Relaxed structures: Ge2SSe

One point defect at a time was put into a sheet of Ge2SSe: Ge vacancy (5-fold site); S-on-Se antisite. The perfect cell has 36 atoms. Its lattice was held, and the atoms relaxed.

A neutral Ge vacancy (5-fold site) in a sheet of Ge2SSe, 36-atom cell, relaxed in PBEsol (GPAW):
35
Lattice="12.1137 0 0 0 11.5428 0 0 0 15.7182" pbc="T T F"
Se 7.143 0.015 6.503
Se 7.143 3.833 6.503
Se 3.186 3.906 6.488
Se 11.241 3.855 6.538
Se 3.119 7.695 6.529
Se 7.154 7.695 6.487
Se 11.283 7.695 6.537
Se 3.186 11.484 6.488
Se 11.241 11.535 6.538
Ge 5.305 1.924 6.703
Ge 9.481 1.924 6.711
Ge 5.267 5.727 6.712
Ge 9.432 5.76 6.655
Ge 9.432 9.631 6.655
Ge 5.267 9.663 6.712
Ge 1.354 5.707 6.767
Ge 1.354 9.683 6.767
Ge 3.346 0.067 8.971
S 5.07 1.924 9.036
Ge 3.346 3.781 8.971
Ge 7.514 3.888 9
S 9.152 5.763 9.006
Ge 3.48 7.695 9.037
Ge 7.42 7.695 8.971
Ge 11.572 7.695 9.033
S 9.152 9.627 9.006
Ge 7.514 11.502 9
Ge 11.615 0.134 9.055
S 1.096 1.924 9.142
S 9.209 1.924 9.05
Ge 11.615 3.714 9.055
S 1.126 5.756 9.111
S 5.115 5.769 9.068
S 1.126 9.634 9.111
S 5.115 9.622 9.068

A neutral S-on-Se antisite in a sheet of Ge2SSe, 36-atom cell, relaxed in PBEsol (GPAW):
36
Lattice="12.1137 0 0 0 11.5428 0 0 0 15.7182" pbc="T T F"
Se 7.167 0 6.536
Se 11.204 0 6.546
Se 3.127 3.834 6.544
Se 7.143 3.833 6.526
Se 11.222 3.839 6.533
Se 3.127 7.709 6.544
Se 7.143 7.71 6.526
Se 11.222 7.704 6.533
Ge 9.432 5.771 6.636
S 3.089 0 6.734
Ge 1.387 1.852 6.696
Ge 5.351 1.914 6.664
Ge 9.408 1.924 6.667
Ge 1.327 5.771 6.676
Ge 5.354 5.771 6.663
Ge 5.351 9.628 6.664
Ge 9.408 9.619 6.667
Ge 1.387 9.691 6.696
Ge 7.504 0 9.029
Ge 11.534 0 9.047
S 5.123 1.919 9.028
S 9.16 1.931 9.027
Ge 3.471 3.846 9.038
Ge 11.548 3.842 9.03
Ge 7.504 3.853 9.021
S 1.088 5.771 9.035
S 5.125 5.771 9.026
S 9.158 5.771 8.995
Ge 3.471 7.696 9.038
Ge 7.504 7.69 9.021
Ge 11.548 7.701 9.03
S 5.123 9.623 9.028
S 9.16 9.611 9.027
Ge 3.462 0 9.087
S 1.081 1.919 9.051
S 1.081 9.624 9.051
